Sr2ZnAg4Ga3 (P-4m2)

This crystal was modelled from Sr2MgAg4Ga3 (P-4m2) by replacing Mg by Zn.

Structure relaxed by r2SCAN in the program VASP. Relaxed separately: PBEsol (GPAW) and the machine-learned potential PET-OMAD-S.

Computing times, on virtual CPUs of a shared Intel Xeon server
Method | k-points | One run
r2SCAN (VASP) | 8×8×3 | not given
PBEsol (GPAW) | 8×8×3 | 3.9 min on 2 CPUs
PET-OMAD-S | n/a | under 1 s on 1 CPU
One run is the wall time to compute the 10-atom cell from scratch, at fixed geometry with those k-points, plus any analysis of its bands, orbitals and charges, which differs between methods.

Optical values are for the mean permittivity over polarisations, from direct transitions, broadened by 0.1 eV or more, and lack excitons, local fields and phonons. They have a k-mesh of their own (12×12×4), which can leave them a few per cent off. Free electrons have Gaussian fillings of 0.2 eV here, and an assumed damping of 0.1 eV. In tests on known metals, the reflectance of orange or red light was typically 5 points off, but up to 30 in coloured ones such as copper and gold. In tests on known crystals, the index and extinction at 193 nm were typically 0.1 off, and at times 0.6. The density of states is a broadened average over interpolated bands, and can be 20% or more from the value at the Fermi level itself.

Property | r2SCAN | PBEsol | PET-OMAD-S
Formation energy (eV/atom) | −0.291 | −0.300 | −0.299
Volume per atom (Å³) | 21.77 | 21.16 | 21.10
Reflectance at 589 nm (%) | 73.5 | 75.7 | n/a
Refractive index at 589 nm | 1.37 | 1.21 | n/a
Extinction coefficient at 193 nm | 1.60 | 1.68 | n/a
Bulk modulus (GPa) | n/a | n/a | 61
Density of states at E_F (states/eV per atom) | 0.50 | 0.52 | n/a

It has no band gap in r2SCAN.

At 0 K, PET-OMAD-S finds no imaginary vibration in a supercell of 40 atoms.

data_Sr2ZnAg4Ga3
_symmetry_space_group_name_H-M 'P-4m2'
_symmetry_Int_Tables_number 115
_cell_length_a 4.456
_cell_length_b 4.456
_cell_length_c 10.966
_cell_angle_alpha 90
_cell_angle_beta 90
_cell_angle_gamma 90
loop_
_atom_site_label
_atom_site_fract_x
_atom_site_fract_y
_atom_site_fract_z
Zn1 0 0 0
Ga1 0.5 0.5 0
Ga2 0.5 0 0.3705
Sr1 0 0.5 0.2498
Ag1 0.5 0.5 0.5
Ag2 0 0 0.5
Ag3 0.5 0 0.131